Tetragonal ZnAl6SiN8 from first principles

ZnAl6SiN8 was built from ZnGa6SiN8 (P-42m; itself made from Ga3AlN4 by substitution) by replacing Ga by Al.

Method
r2SCAN: meta-GGA DFT (our DFT code), gave the structure
HSE06: hybrid DFT (VASP), at the r2SCAN geometry
PBEsol: plane-wave DFT (our DFT code), relaxed for itself

Computing times, on virtual CPUs of a shared AMD EPYC server
Method | k-points | One run
r2SCAN (our DFT code) | 6×6×3 | 33 s on 1 CPU
PBEsol (our DFT code) | 6×6×3 | 21 s on 1 CPU
HISS+SOC (our DFT code) | 3×3×2 | 3.1 min on 2 CPUs
HSE06 (VASP) | 3×3×2 | not given
One run is the wall time to compute the 16-atom cell from scratch, at fixed geometry with those k-points, plus any analysis of its bands, orbitals and charges, which differs between methods.

For the thermal conductivity, force constants were fitted to randomly displaced supercells, with k-meshes of their own, for the phonons' Boltzmann equation with three-phonon, four-phonon and isotope scattering. The crystal is perfect, ordered and at its 0 K volume, and conduction and scattering by electrons are left out. With r2SCAN or PBEsol, half of about 90 measured crystals came within a fifth and nine in ten within a factor of 2, not counting the softest and most anharmonic, for which no value is given. A learned potential lacks long-range dipole forces, and is typically 10 to 25% from DFT.

Structure
The crystal is tetragonal, P-42m (No. 111), with a = 4.385 Å, c = 8.664 Å. Its sites are N 4n (0.266, 0.266, 0.363), 4n (0.236, 0.764, 0.114); Si 1a (0, 0, 0); Zn 1c (0, 0, 1/2); Al 4m (0, 1/2, 0.250), 1d (1/2, 1/2, 0), 1b (1/2, 1/2, 1/2).

Properties
Method | Band gap (eV) | Formation energy (eV/atom) | Volume per atom (Å³) | Mean lattice thermal conductivity at 300 K (W/(m K))
r2SCAN | 3.06 | −1.401 | 10.41 | 62.1
HSE06 | 3.75 | n/a | n/a | n/a
PBEsol | 2.45 | −1.271 | 10.45 | 56.6

In r2SCAN the gap is indirect; the valence edge is mainly N p.

Stability
At 0 K, r2SCAN finds no imaginary vibration at the zone centre.